Relaxed structures: ZnS

The amount of I in ZnS was varied, by putting it in place of one S atom (site 4 of 4) in cells of 64 and 16 atoms. In each cell the atoms and the lattice relaxed.

ZnS (P63mc), relaxed in PBEsol+U (VASP):
{"group": "P6_3mc", "cell": {"a": 3.756, "c": 24.562}, "sites": [["S", "2a", 0, 0, 0.4063], ["S", "2b", "1/3", "2/3", 0.1561], ["S", "2b", "1/3", "2/3", 0.5312], ["S", "2b", "1/3", "2/3", 0.7814], ["Zn", "2a", 0, 0, 0.5], ["Zn", "2b", "1/3", "2/3", 0.2499], ["Zn", "2b", "1/3", "2/3", 0.6249], ["Zn", "2b", "1/3", "2/3", 0.8751]]}

I substituting for S (site 4 of 4) in ZnS (P63mc), 3.12% I, spin-polarized, relaxed in r2SCAN (our DFT code):
{"group": "P3m1", "cell": {"a": 7.652, "c": 25.104}, "sites": [["I", "1a", 0, 0, 0.1524], ["S", "1a", 0, 0, 0.5325], ["S", "1a", 0, 0, 0.7809], ["S", "1b", "1/3", "2/3", 0.4089], ["S", "1b", "1/3", "2/3", 0.9015], ["S", "1c", "2/3", "1/3", 0.031], ["S", "1c", "2/3", "1/3", 0.2855], ["S", "1c", "2/3", "1/3", 0.6557], ["S", "3d", 0.1666, 0.3332, 0.6562], ["S", "3d", 0.1678, 0.3356, 0.0264], ["S", "3d", 0.1679, 0.3359, 0.2849], ["S", "3d", 0.3329, 0.1664, 0.4087], ["S", "3d", 0.3346, 0.1673, 0.9045], ["S", "3d", 0.5, 0, 0.5324], ["S", "3d", 0.5004, 0.0007, 0.7798], ["S", "3d", 0.5058, 0.0117, 0.1604], ["Zn", "1a", 0, 0, 0.259], ["Zn", "1a", 0, 0, 0.6255], ["Zn", "1a", 0, 0, 0.8743], ["Zn", "1b", "1/3", "2/3", 0.502], ["Zn", "1b", "1/3", "2/3", 0.9937], ["Zn", "1c", "2/3", "1/3", 0.1242], ["Zn", "1c", "2/3", "1/3", 0.3785], ["Zn", "1c", "2/3", "1/3", 0.7488], ["Zn", "3d", 0.0003, 0.5001, 0.6254], ["Zn", "3d", 0.1664, 0.3328, 0.7494], ["Zn", "3d", 0.1671, 0.3341, 0.3781], ["Zn", "3d", 0.2096, 0.4193, 0.1162], ["Zn", "3d", 0.3331, 0.1665, 0.5018], ["Zn", "3d", 0.3352, 0.1676, 0.9978], ["Zn", "3d", 0.5009, 0.0018, 0.8728], ["Zn", "3d", 0.5013, 0.0025, 0.2533]]}

I substituting for S (site 4 of 4) in ZnS (P63mc), 3.12% I, spin-polarized, relaxed in PBEsol (our DFT code):
{"group": "P3m1", "cell": {"a": 7.607, "c": 24.946}, "sites": [["I", "1a", 0, 0, 0.1524], ["S", "1a", 0, 0, 0.5324], ["S", "1a", 0, 0, 0.7809], ["S", "1b", "1/3", "2/3", 0.4088], ["S", "1b", "1/3", "2/3", 0.9019], ["S", "1c", "2/3", "1/3", 0.0307], ["S", "1c", "2/3", "1/3", 0.2852], ["S", "1c", "2/3", "1/3", 0.6557], ["S", "3d", 0.1666, 0.3332, 0.6561], ["S", "3d", 0.1678, 0.3357, 0.0268], ["S", "3d", 0.1683, 0.3365, 0.2846], ["S", "3d", 0.3329, 0.1664, 0.4085], ["S", "3d", 0.3345, 0.1672, 0.9046], ["S", "3d", 0.5001, 0.0001, 0.5323], ["S", "3d", 0.5003, 0.0006, 0.7799], ["S", "3d", 0.5054, 0.0108, 0.1597], ["Zn", "1a", 0, 0, 0.2599], ["Zn", "1a", 0, 0, 0.6255], ["Zn", "1a", 0, 0, 0.8741], ["Zn", "1b", "1/3", "2/3", 0.5021], ["Zn", "1b", "1/3", "2/3", 0.994], ["Zn", "1c", "2/3", "1/3", 0.1235], ["Zn", "1c", "2/3", "1/3", 0.3784], ["Zn", "1c", "2/3", "1/3", 0.7488], ["Zn", "3d", 0.0002, 0.5001, 0.6254], ["Zn", "3d", 0.1664, 0.3328, 0.7494], ["Zn", "3d", 0.1671, 0.3342, 0.3782], ["Zn", "3d", 0.2053, 0.4106, 0.1169], ["Zn", "3d", 0.3331, 0.1666, 0.5018], ["Zn", "3d", 0.335, 0.1675, 0.9977], ["Zn", "3d", 0.5008, 0.0017, 0.8728], ["Zn", "3d", 0.5013, 0.0026, 0.2532]]}

I substituting for S (site 4 of 4) in ZnS (P63mc), 3.12% I, spin-polarized, relaxed in r2SCAN+D3(BJ) (our DFT code):
{"group": "P3m1", "cell": {"a": 7.61, "c": 24.976}, "sites": [["I", "1a", 0, 0, 0.1518], ["S", "1a", 0, 0, 0.5325], ["S", "1a", 0, 0, 0.781], ["S", "1b", "1/3", "2/3", 0.4088], ["S", "1b", "1/3", "2/3", 0.9014], ["S", "1c", "2/3", "1/3", 0.031], ["S", "1c", "2/3", "1/3", 0.2857], ["S", "1c", "2/3", "1/3", 0.6557], ["S", "3d", 0.1666, 0.3332, 0.6562], ["S", "3d", 0.1677, 0.3354, 0.0264], ["S", "3d", 0.1678, 0.3357, 0.2848], ["S", "3d", 0.3328, 0.1664, 0.4087], ["S", "3d", 0.3347, 0.1673, 0.9045], ["S", "3d", 0.5, 0, 0.5324], ["S", "3d", 0.5004, 0.0008, 0.7798], ["S", "3d", 0.5061, 0.0123, 0.1606], ["Zn", "1a", 0, 0, 0.2583], ["Zn", "1a", 0, 0, 0.6255], ["Zn", "1a", 0, 0, 0.8743], ["Zn", "1b", "1/3", "2/3", 0.5019], ["Zn", "1b", "1/3", "2/3", 0.9937], ["Zn", "1c", "2/3", "1/3", 0.124], ["Zn", "1c", "2/3", "1/3", 0.3786], ["Zn", "1c", "2/3", "1/3", 0.7488], ["Zn", "3d", 0.0003, 0.5002, 0.6254], ["Zn", "3d", 0.1664, 0.3328, 0.7495], ["Zn", "3d", 0.167, 0.334, 0.3781], ["Zn", "3d", 0.2101, 0.4202, 0.1162], ["Zn", "3d", 0.3331, 0.1665, 0.5018], ["Zn", "3d", 0.3351, 0.1676, 0.9979], ["Zn", "3d", 0.5009, 0.0019, 0.8728], ["Zn", "3d", 0.5013, 0.0025, 0.2534]]}

I substituting for S (site 4 of 4) in ZnS (P63mc), 12.5% I, spin-polarized, relaxed in r2SCAN (our DFT code):
16
Lattice="1.9182 -3.3224 0 -3.8363 0 0 0 0 -26.4298" pbc="T T T"
Zn 0 0 -25.864
S 0 0 -23.524
Zn -1.918 -1.107 -22.768
S -1.918 -1.107 -20.425
Zn 0 -2.215 -19.665
S 0 -2.215 -17.318
Zn -1.918 -1.107 -16.563
S -1.918 -1.107 -14.22
Zn 0 0 -13.466
S 0 0 -11.122
Zn 0 -2.215 -10.368
S 0 -2.215 -8.018
Zn -1.918 -1.107 -7.285
I -1.918 -1.107 -4.597
Zn 0 -2.215 -2.634
S 0 -2.215 -0.199

I substituting for S (site 4 of 4) in ZnS (P63mc), 12.5% I, spin-polarized, relaxed in PBEsol (our DFT code):
16
Lattice="1.9049 -3.2993 0 -3.8097 0 0 0 0 -26.2167" pbc="T T T"
Zn 0 0 -25.679
S 0 0 -23.356
Zn -1.905 -1.1 -22.6
S -1.905 -1.1 -20.273
Zn 0 -2.2 -19.514
S 0 -2.2 -17.182
Zn -1.905 -1.1 -16.429
S -1.905 -1.1 -14.101
Zn 0 0 -13.35
S 0 0 -11.018
Zn 0 -2.2 -10.268
S 0 -2.2 -7.929
Zn -1.905 -1.1 -7.204
I -1.905 -1.1 -4.516
Zn 0 -2.2 -2.629
S 0 -2.2 -0.23

I substituting for S (site 4 of 4) in ZnS (P63mc), 12.5% I, spin-polarized, relaxed in PBEsol+U (VASP):
16
Lattice="1.89 -3.2736 0 -3.7801 0 0 0 0 -26.0368" pbc="T T T"
Zn 0 0 -25.492
S 0 0 -23.187
Zn -1.89 -1.091 -22.437
S -1.89 -1.091 -20.128
Zn 0 -2.182 -19.375
S 0 -2.182 -17.063
Zn -1.89 -1.091 -16.317
S -1.89 -1.091 -14.008
Zn 0 0 -13.263
S 0 0 -10.951
Zn 0 -2.182 -10.206
S 0 -2.182 -7.887
Zn -1.89 -1.091 -7.165
I -1.89 -1.091 -4.494
Zn 0 -2.182 -2.602
S 0 -2.182 -0.217

I substituting for S (site 4 of 4) in ZnS (P63mc), 12.5% I, spin-polarized, relaxed in r2SCAN+D3(BJ) (our DFT code):
16
Lattice="1.9077 -3.3043 0 -3.8155 0 0 0 0 -26.2794" pbc="T T T"
Zn 0 0 -25.725
S 0 0 -23.397
Zn -1.908 -1.101 -22.645
S -1.908 -1.101 -20.313
Zn 0 -2.203 -19.556
S 0 -2.203 -17.22
Zn -1.908 -1.101 -16.467
S -1.908 -1.101 -14.137
Zn 0 0 -13.385
S 0 0 -11.053
Zn 0 -2.203 -10.301
S 0 -2.203 -7.965
Zn -1.908 -1.101 -7.232
I -1.908 -1.101 -4.568
Zn 0 -2.203 -2.625
S 0 -2.203 -0.205
